Relaxed structures: Fe5Pt2Pd2Ni

Films of Fe5Pt2Pd2Ni with (110) faces were cut to different thicknesses. Each has the bulk's composition, and bare surfaces. The in-plane lattice was held at the bulk's, and all atoms relaxed.

Fe5Pt2Pd2Ni (P4mm), spin-polarized, relaxed in r2SCAN:
{"group": "P4mm", "cell": {"a": 2.69, "c": 18.402}, "sites": [["Fe", "1a", 0, 0, 0.2006], ["Fe", "1a", 0, 0, 0.4054], ["Fe", "1a", 0, 0, 0.6099], ["Fe", "1a", 0, 0, 0.7892], ["Fe", "1a", 0, 0, 0.995], ["Ni", "1b", 0.5, 0.5, 0.699], ["Pd", "1b", 0.5, 0.5, 0.3035], ["Pd", "1b", 0.5, 0.5, 0.5078], ["Pt", "1b", 0.5, 0.5, 0.0981], ["Pt", "1b", 0.5, 0.5, 0.8916]]}

The (110) surface of Fe5Pt2Pd2Ni (P4mm), 3.7 Å film, spin-polarized, relaxed in PBEsol:
20
Lattice="18.3023 0 0 0 3.7453 0 0 0 14.8726" pbc="T T F"
Pt 1.941 0 6.486
Pd 9.019 0 6.491
Pd 12.804 0 6.489
Pt 16.554 0 6.486
Ni 5.44 0 6.645
Fe 0.093 1.873 6.576
Fe 3.776 1.873 6.582
Fe 7.113 1.873 6.623
Fe 10.914 1.873 6.647
Fe 14.708 1.873 6.618
Fe 7.113 0 8.25
Fe 10.914 0 8.225
Ni 5.44 1.873 8.228
Fe 0.093 0 8.297
Fe 3.776 0 8.291
Fe 14.708 0 8.255
Pt 1.941 1.873 8.387
Pd 9.019 1.873 8.382
Pd 12.804 1.873 8.383
Pt 16.554 1.873 8.387

The (110) surface of Fe5Pt2Pd2Ni (P4mm), 3.7 Å film, spin-polarized, relaxed in r2SCAN:
20
Lattice="18.4018 0 0 0 3.804 0 0 0 14.8726" pbc="T T F"
Fe 3.829 1.902 6.316
Pt 2.148 0 6.472
Pd 8.965 0 6.506
Pd 12.885 0 6.502
Pt 16.72 0 6.492
Ni 5.282 0 6.639
Fe 0.216 1.902 6.554
Fe 6.95 1.902 6.57
Fe 10.927 1.902 6.64
Fe 14.884 1.902 6.576
Fe 10.927 0 8.233
Ni 5.282 1.902 8.234
Fe 0.216 0 8.318
Fe 6.95 0 8.303
Fe 14.884 0 8.296
Pt 2.148 1.902 8.401
Pd 8.965 1.902 8.367
Pd 12.885 1.902 8.371
Pt 16.72 1.902 8.38
Fe 3.829 0 8.556

The (110) surface of Fe5Pt2Pd2Ni (P4mm), 5.6 Å film, spin-polarized, relaxed in PBEsol:
30
Lattice="18.3023 0 0 0 3.7453 0 0 0 16.7452" pbc="T T F"
Pt 1.934 0 6.466
Pd 9.042 0 6.467
Pd 12.789 0 6.471
Pt 16.529 0 6.479
Fe 0.076 1.873 6.497
Fe 3.825 1.873 6.588
Fe 14.714 1.873 6.562
Ni 5.464 0 6.746
Fe 7.063 1.873 6.65
Fe 10.921 1.873 6.673
Fe 0.083 0 8.373
Fe 3.74 0 8.373
Fe 7.196 0 8.373
Fe 10.923 0 8.373
Fe 14.668 0 8.373
Pt 1.915 1.873 8.373
Ni 5.443 1.873 8.373
Pd 9.013 1.873 8.373
Pd 12.836 1.873 8.373
Pt 16.549 1.873 8.373
Ni 5.464 0 9.999
Fe 7.063 1.873 10.095
Fe 10.921 1.873 10.072
Fe 0.076 1.873 10.248
Fe 3.825 1.873 10.157
Fe 14.714 1.873 10.183
Pt 1.934 0 10.279
Pd 9.042 0 10.278
Pd 12.789 0 10.274
Pt 16.529 0 10.267

The (110) surface of Fe5Pt2Pd2Ni (P4mm), 5.6 Å film, spin-polarized, relaxed in r2SCAN:
30
Lattice="18.4018 0 0 0 3.804 0 0 0 16.7452" pbc="T T F"
Pt 1.962 0 6.442
Pd 9.083 0 6.45
Fe 0.082 1.902 6.397
Fe 3.858 1.902 6.442
Pd 12.869 0 6.457
Pt 16.656 0 6.458
Fe 14.894 1.902 6.454
Fe 6.996 1.902 6.589
Ni 5.453 0 6.713
Fe 10.982 1.902 6.667
Fe 0.103 0 8.373
Fe 3.74 0 8.373
Fe 7.214 0 8.373
Fe 10.974 0 8.373
Fe 14.765 0 8.373
Pt 1.945 1.902 8.373
Ni 5.416 1.902 8.373
Pd 9.012 1.902 8.373
Pd 12.956 1.902 8.373
Pt 16.632 1.902 8.373
Ni 5.453 0 10.032
Fe 10.982 1.902 10.078
Fe 6.996 1.902 10.157
Pt 1.962 0 10.303
Pd 9.083 0 10.295
Pd 12.869 0 10.288
Pt 16.656 0 10.287
Fe 0.082 1.902 10.348
Fe 3.858 1.902 10.304
Fe 14.894 1.902 10.292

The (110) surface of Fe5Pt2Pd2Ni (P4mm), 7.5 Å film, spin-polarized, relaxed in PBEsol:
40
Lattice="18.3023 0 0 0 3.7453 0 0 0 18.6178" pbc="T T F"
Pd 9.019 0 6.447
Pd 12.77 0 6.435
Pt 1.98 0 6.47
Pt 16.496 0 6.467
Fe 0.062 1.873 6.501
Fe 10.919 1.873 6.609
Fe 14.682 1.873 6.56
Fe 3.89 1.873 6.66
Fe 7.051 1.873 6.698
Ni 5.492 0 6.798
Fe 0.065 0 8.299
Fe 10.921 0 8.324
Fe 14.633 0 8.329
Pt 1.899 1.873 8.347
Pd 9.071 1.873 8.341
Pd 12.784 1.873 8.349
Fe 3.77 0 8.404
Fe 7.218 0 8.404
Pt 16.51 1.873 8.364
Ni 5.49 1.873 8.477
Ni 5.49 0 10.14
Fe 3.77 1.873 10.213
Fe 7.218 1.873 10.214
Pt 1.899 0 10.271
Pd 9.071 0 10.277
Pd 12.784 0 10.269
Pt 16.51 0 10.254
Fe 0.065 1.873 10.319
Fe 10.921 1.873 10.294
Fe 14.633 1.873 10.289
Ni 5.492 1.873 11.82
Fe 7.051 0 11.92
Fe 3.89 0 11.958
Fe 10.919 0 12.009
Fe 0.062 0 12.116
Fe 14.682 0 12.058
Pt 1.98 1.873 12.148
Pd 9.019 1.873 12.171
Pd 12.77 1.873 12.183
Pt 16.496 1.873 12.151

The (110) surface of Fe5Pt2Pd2Ni (P4mm), 7.5 Å film, spin-polarized, relaxed in r2SCAN:
40
Lattice="18.4018 0 0 0 3.804 0 0 0 18.6178" pbc="T T F"
Pt 2.018 0 6.427
Pd 9.072 0 6.431
Pd 12.84 0 6.411
Pt 16.613 0 6.423
Fe 0.036 1.902 6.407
Fe 3.922 1.902 6.516
Fe 14.847 1.902 6.453
Fe 7.026 1.902 6.641
Fe 10.981 1.902 6.592
Ni 5.473 0 6.759
Fe 0.081 0 8.287
Fe 10.988 0 8.343
Fe 14.737 0 8.309
Pt 1.916 1.902 8.318
Pd 9.094 1.902 8.33
Pd 12.89 1.902 8.33
Pt 16.61 1.902 8.347
Fe 3.767 0 8.402
Fe 7.229 0 8.396
Ni 5.476 1.902 8.447
Ni 5.476 0 10.171
Fe 3.767 1.902 10.216
Fe 7.229 1.902 10.222
Pt 1.916 0 10.299
Pd 9.094 0 10.287
Pd 12.89 0 10.288
Pt 16.61 0 10.271
Fe 0.081 1.902 10.331
Fe 10.988 1.902 10.275
Fe 14.737 1.902 10.309
Ni 5.473 1.902 11.859
Fe 7.026 0 11.976
Fe 10.981 0 12.026
Fe 3.922 0 12.102
Fe 0.036 0 12.211
Fe 14.847 0 12.165
Pt 2.018 1.902 12.19
Pd 9.072 1.902 12.186
Pd 12.84 1.902 12.207
Pt 16.613 1.902 12.194
